Relaxed structures: K2TiO3

In K2TiO3, one K atom in 12 was replaced by Rb, Sr or Cs. All runs used one cell of 36 atoms, in which the atoms and the lattice relaxed.

K2TiO3 (Cmcm), relaxed in HSE06:
{"group": "Cmcm", "cell": {"a": 10.097, "b": 6.964, "c": 5.453}, "sites": [["K", "8g", 0.1631, 0.1471, 0.75], ["O", "4c", 0, 0.1648, 0.25], ["O", "8e", 0.1247, 0.5, 0], ["Ti", "4c", 0, 0.4155, 0.25]]}

K2TiO3 (Cmcm), relaxed in PBEsol:
{"group": "Cmcm", "cell": {"a": 9.996, "b": 6.906, "c": 5.427}, "sites": [["K", "8g", 0.1627, 0.1487, 0.75], ["O", "4c", 0, 0.1601, 0.25], ["O", "8e", 0.1267, 0.5, 0], ["Ti", "4c", 0, 0.4144, 0.25]]}

K2TiO3 (Cmcm), relaxed in r2SCAN:
{"group": "Cmcm", "cell": {"a": 10.028, "b": 6.955, "c": 5.445}, "sites": [["K", "8g", 0.1624, 0.1482, 0.75], ["O", "4c", 0, 0.1621, 0.25], ["O", "8e", 0.1263, 0.5, 0], ["Ti", "4c", 0, 0.4148, 0.25]]}

Rb substituting for K in K2TiO3 (Cmcm), 1 in 12, relaxed in HSE06:
36
Lattice="-5.0788 3.51 -5.4565 5.0612 3.4805 -5.459 0.0217 -6.99 -5.4574" pbc="T T T"
K -1.631 -1.028 -12.315
O 0.052 1.171 -12.289
Ti 0 2.918 -12.279
K 1.671 -1.04 -12.238
O -1.28 3.449 -10.917
O 1.239 3.536 -10.912
Ti 0.033 -2.924 -9.559
Rb -3.453 -2.469 -9.55
K 3.393 -2.451 -9.555
O 0.033 -1.177 -9.585
K -1.641 1.006 -9.566
K 1.66 1.042 -9.541
Ti -0.049 4.068 -9.545
O -0.168 5.807 -9.531
O -1.224 -3.502 -8.183
O 1.289 -3.5 -8.191
O 3.814 -0.02 -8.188
O -3.812 0.076 -8.177
O -1.276 3.427 -8.187
O 1.244 3.528 -8.184
O 0.045 -5.817 -6.792
Ti 0.026 -4.069 -6.817
K -1.651 -1.012 -6.805
K 1.669 -1.035 -6.841
O 0.057 1.136 -6.844
K -3.413 2.478 -6.848
K 3.423 2.458 -6.803
Ti 0.012 2.881 -6.827
O -1.247 -3.487 -5.455
O 1.27 -3.426 -5.465
O -1.241 3.45 -5.461
O 1.271 3.477 -5.46
Ti 0 -2.875 -4.09
O -0.054 -1.131 -4.078
K -1.668 1.036 -4.071
K 1.658 1.018 -4.108

Rb substituting for K in K2TiO3 (Cmcm), 1 in 12, relaxed in PBEsol:
36
Lattice="-5.0273 3.4792 -5.4304 5.0098 3.4511 -5.432 0.0202 -6.9299 -5.4309" pbc="T T T"
K -1.612 -1.028 -12.254
K 1.65 -1.041 -12.178
O 0.053 1.126 -12.235
Ti 0 2.884 -12.221
O -1.287 3.415 -10.864
O 1.247 3.503 -10.859
Ti 0.031 -2.892 -9.512
Rb -3.427 -2.44 -9.504
K 3.361 -2.417 -9.51
O 0.036 -1.133 -9.538
K -1.619 1.005 -9.516
K 1.641 1.044 -9.495
Ti -0.049 4.039 -9.5
O -0.173 5.788 -9.488
O 1.294 -3.472 -8.151
O -1.233 -3.473 -8.143
O 3.756 -0.018 -8.148
O -3.752 0.075 -8.137
O -1.284 3.399 -8.147
O 1.25 3.498 -8.144
O 0.041 -5.799 -6.751
Ti 0.025 -4.041 -6.782
K -1.633 -1.015 -6.774
K 1.648 -1.037 -6.809
O 0.052 1.094 -6.811
K -3.385 2.448 -6.812
K 3.391 2.427 -6.769
Ti 0.01 2.85 -6.794
O -1.254 -3.453 -5.429
O 1.277 -3.397 -5.439
O -1.25 3.425 -5.435
O 1.277 3.446 -5.433
Ti 0.002 -2.842 -4.069
O -0.049 -1.087 -4.054
K -1.648 1.038 -4.054
K 1.64 1.02 -4.087

Rb substituting for K in K2TiO3 (Cmcm), 1 in 12, relaxed in r2SCAN:
36
Lattice="-5.0466 3.506 -5.4495 5.0277 3.4745 -5.452 0.023 -6.9798 -5.4503" pbc="T T T"
K -1.614 -1.032 -12.294
O 0.052 1.15 -12.272
Ti -0.001 2.909 -12.263
K 1.654 -1.045 -12.225
O -1.288 3.443 -10.903
O 1.246 3.531 -10.897
O 0.038 -1.156 -9.573
K -1.619 1.009 -9.55
Ti 0.035 -2.916 -9.547
Rb -3.437 -2.459 -9.537
K 3.377 -2.44 -9.544
K 1.645 1.048 -9.531
Ti -0.05 4.067 -9.533
O -0.173 5.817 -9.52
O -1.23 -3.496 -8.172
O 1.297 -3.498 -8.18
O 3.775 -0.02 -8.178
O -3.77 0.078 -8.165
O -1.284 3.425 -8.176
O 1.25 3.522 -8.174
O 0.041 -5.828 -6.784
Ti 0.026 -4.068 -6.808
K -1.636 -1.018 -6.798
K 1.65 -1.041 -6.834
O 0.053 1.115 -6.837
K 3.404 2.446 -6.796
K -3.403 2.472 -6.834
Ti 0.01 2.873 -6.819
O 1.279 -3.422 -5.459
O -1.249 3.447 -5.454
O 1.278 3.47 -5.453
O -1.252 -3.481 -5.448
Ti 0.004 -2.866 -4.085
O -0.05 -1.11 -4.072
K -1.648 1.042 -4.067
K 1.643 1.023 -4.1

Sr substituting for K in K2TiO3 (Cmcm), 1 in 12, spin-polarized, relaxed in HSE06:
36
Lattice="-5.0255 3.4345 -5.5248 5.0129 3.5284 -5.4544 -0.1025 -6.9131 -5.4589" pbc="T T T"
O -0.077 1.161 -12.424
K -1.741 -0.934 -12.333
Ti -0.015 2.905 -12.334
K 1.532 -1.02 -12.148
O -1.526 -3.359 -10.985
O -1.246 3.544 -10.965
O 1.251 3.468 -10.976
O 0.196 5.928 -9.674
Ti -0.156 -2.743 -9.553
O -0.058 -0.967 -9.554
K -1.706 1.107 -9.569
Ti 0.034 4.15 -9.599
Sr -3.36 -2.525 -9.476
K 3.161 -2.392 -9.527
K 1.587 1.098 -9.532
O -3.749 -0.206 -8.272
O -1.268 3.669 -8.264
O -1.504 -3.426 -8.155
O 3.773 0.142 -8.166
O 1.221 3.52 -8.245
O 1.125 -3.416 -8.08
O -0.282 -5.838 -7.104
K -3.425 2.428 -6.979
Ti -0.164 -4.103 -6.908
O -0.155 1.234 -6.861
K -1.608 -0.99 -6.787
K 1.575 -0.906 -6.814
K 3.286 2.486 -6.825
Ti -0.09 2.981 -6.816
O -1.322 -3.428 -5.451
O 1.209 3.445 -5.51
O 1.132 -3.945 -5.368
O 0.288 -1.267 -4.283
Ti 0.003 -2.99 -4.14
K -1.606 0.995 -4.124
K 1.615 1.093 -4.083

Sr substituting for K in K2TiO3 (Cmcm), 1 in 12, spin-polarized, relaxed in PBEsol:
36
Lattice="-4.9784 3.4046 -5.4697 4.9714 3.4888 -5.4105 -0.0897 -6.8485 -5.4124" pbc="T T T"
O -0.001 1.099 -12.419
K -1.699 -0.934 -12.241
Ti 0.001 2.86 -12.241
K 1.563 -1.037 -12.072
O 1.268 3.417 -10.873
O -1.252 3.451 -10.862
O 1.129 -3.4 -10.823
O -1.496 -3.308 -10.836
O 0.179 5.886 -9.613
Ti -0.134 -2.765 -9.473
O -0.078 -1.003 -9.492
K -1.695 1.094 -9.459
Ti 0.033 4.096 -9.513
Sr -3.374 -2.46 -9.369
K 3.182 -2.349 -9.446
K 1.575 1.075 -9.433
O -3.689 -0.151 -8.2
O 1.245 3.486 -8.151
O -1.29 3.604 -8.174
O 1.15 -3.355 -8.077
O -1.474 -3.34 -8.121
O 3.711 0.131 -8.096
O -0.256 -5.805 -7.012
K -3.391 2.4 -6.872
Ti -0.137 -4.058 -6.829
O -0.121 1.177 -6.805
Ti -0.081 2.936 -6.769
K -1.593 -0.992 -6.707
K 1.573 -0.933 -6.73
K 3.265 2.436 -6.736
O -1.347 -3.414 -5.407
O 1.182 -3.827 -5.345
O 0.215 -1.177 -4.253
Ti -0.012 -2.92 -4.112
K -1.59 0.97 -4.074
K 1.607 1.074 -4.047

Sr substituting for K in K2TiO3 (Cmcm), 1 in 12, spin-polarized, relaxed in r2SCAN:
36
Lattice="-4.9881 3.4277 -5.4893 4.9911 3.513 -5.4387 -0.0854 -6.9006 -5.4394" pbc="T T T"
O -0.011 1.12 -12.423
K -1.689 -0.947 -12.305
Ti 0.01 2.881 -12.286
K 1.57 -1.039 -12.128
O -1.498 -3.349 -10.904
O -1.239 3.485 -10.912
O 1.277 3.45 -10.925
O 0.176 5.916 -9.634
Ti -0.131 -2.789 -9.516
K 3.191 -2.369 -9.503
O -0.082 -1.02 -9.52
K -1.692 1.096 -9.523
K 1.573 1.076 -9.479
Ti 0.043 4.123 -9.549
Sr -3.37 -2.491 -9.442
O -1.481 -3.39 -8.153
O -3.703 -0.171 -8.231
O 1.252 3.512 -8.195
O -1.274 3.623 -8.22
O 1.164 -3.393 -8.11
O 3.739 0.124 -8.137
O -0.234 -5.839 -7.018
Ti -0.132 -4.084 -6.874
K -3.393 2.408 -6.937
K 1.585 -0.951 -6.769
O -0.101 1.192 -6.819
K 3.29 2.459 -6.778
Ti -0.071 2.955 -6.785
K -1.584 -0.995 -6.75
O 1.185 -3.832 -5.368
O -1.333 -3.422 -5.428
O 1.23 3.473 -5.447
O 0.227 -1.2 -4.242
Ti -0.008 -2.945 -4.127
K -1.583 0.97 -4.097
K 1.613 1.086 -4.082

Cs substituting for K in K2TiO3 (Cmcm), 1 in 12, relaxed in HSE06:
36
Lattice="-5.1238 3.5409 -5.4588 5.0997 3.4735 -5.4796 0.0577 -7.0111 -5.4673" pbc="T T T"
K -1.6 -1.024 -12.374
O 0.12 1.205 -12.277
Ti 0.015 2.952 -12.294
K 1.719 -1.052 -12.201
O -1.292 3.422 -10.937
O 1.224 3.626 -10.927
O 0.107 -1.205 -9.662
Ti 0.097 -2.953 -9.593
Cs -3.484 -2.497 -9.562
K 3.4 -2.439 -9.579
K -1.628 0.981 -9.603
Ti -0.1 4.077 -9.555
K 1.691 1.065 -9.55
O -0.365 5.798 -9.516
O -1.166 -3.493 -8.196
O 1.341 -3.516 -8.213
O 3.87 -0.044 -8.21
O -3.843 0.145 -8.177
O -1.281 3.362 -8.204
O 1.231 3.595 -8.198
K 1.718 -1.05 -6.876
O 0.149 1.123 -6.903
K -3.422 2.5 -6.904
Ti 0.041 2.866 -6.851
O 0.082 -5.815 -6.829
Ti 0.063 -4.065 -6.836
K -1.644 -0.985 -6.77
K 3.461 2.45 -6.796
O -1.226 -3.505 -5.463
O 1.287 -3.385 -5.485
O -1.205 3.397 -5.473
O 1.3 3.465 -5.478
Ti 0.005 -2.869 -4.097
O -0.103 -1.126 -4.088
K 1.679 1.013 -4.139
K -1.693 1.053 -4.023

Cs substituting for K in K2TiO3 (Cmcm), 1 in 12, relaxed in PBEsol:
36
Lattice="-5.073 3.5085 -5.4345 5.0442 3.4413 -5.4508 0.055 -6.9465 -5.4406" pbc="T T T"
K -1.587 -1.024 -12.31
O 0.114 1.157 -12.226
Ti 0.011 2.915 -12.235
K 1.694 -1.05 -12.145
O -1.302 3.386 -10.884
O 1.229 3.586 -10.874
O 0.109 -1.16 -9.612
K -1.607 0.976 -9.551
Ti 0.091 -2.919 -9.545
Cs -3.46 -2.468 -9.515
K 3.363 -2.403 -9.533
K 1.671 1.067 -9.504
Ti -0.102 4.045 -9.511
O -0.375 5.776 -9.477
O -1.179 -3.464 -8.156
O 1.342 -3.487 -8.171
O 3.809 -0.04 -8.168
O -1.293 3.337 -8.164
O 1.234 3.561 -8.158
O -3.783 0.142 -8.138
O 0.134 1.08 -6.873
K -3.399 2.475 -6.862
O 0.075 -5.796 -6.785
Ti 0.059 -4.035 -6.8
K 1.692 -1.051 -6.844
K 3.423 2.418 -6.762
Ti 0.033 2.834 -6.819
K -1.63 -0.989 -6.745
O 1.296 -3.357 -5.457
O 1.301 3.43 -5.451
O -1.233 -3.463 -5.437
O -1.22 3.374 -5.447
Ti 0.011 -2.833 -4.077
O -0.092 -1.079 -4.065
K 1.662 1.013 -4.114
K -1.672 1.053 -4.01

Cs substituting for K in K2TiO3 (Cmcm), 1 in 12, relaxed in r2SCAN:
36
Lattice="-5.0952 3.535 -5.4535 5.0694 3.4644 -5.4746 0.0599 -6.996 -5.462" pbc="T T T"
K -1.586 -1.026 -12.353
O 0.122 1.181 -12.256
Ti 0.015 2.94 -12.28
K 1.706 -1.055 -12.191
O -1.301 3.411 -10.927
O 1.23 3.622 -10.916
O 0.125 -1.184 -9.651
Ti 0.103 -2.944 -9.583
Cs -3.471 -2.492 -9.552
K 3.38 -2.423 -9.574
K -1.601 0.976 -9.589
K 1.684 1.074 -9.548
Ti -0.104 4.073 -9.547
O -0.388 5.803 -9.509
O -1.17 -3.482 -8.186
O 1.351 -3.518 -8.205
O 3.838 -0.045 -8.203
O -3.801 0.146 -8.166
O -1.292 3.356 -8.196
O 1.236 3.59 -8.19
K 1.7 -1.056 -6.876
O 0.143 1.1 -6.901
K -3.42 2.501 -6.896
O 0.068 -5.824 -6.824
Ti 0.062 -4.061 -6.829
K -1.634 -0.987 -6.766
K 3.438 2.433 -6.794
Ti 0.037 2.856 -6.846
O -1.228 -3.491 -5.457
O 1.3 -3.38 -5.481
O -1.214 3.395 -5.468
O 1.306 3.453 -5.474
Ti 0.015 -2.857 -4.093
O -0.093 -1.102 -4.08
K 1.671 1.015 -4.132
K -1.672 1.058 -4.019
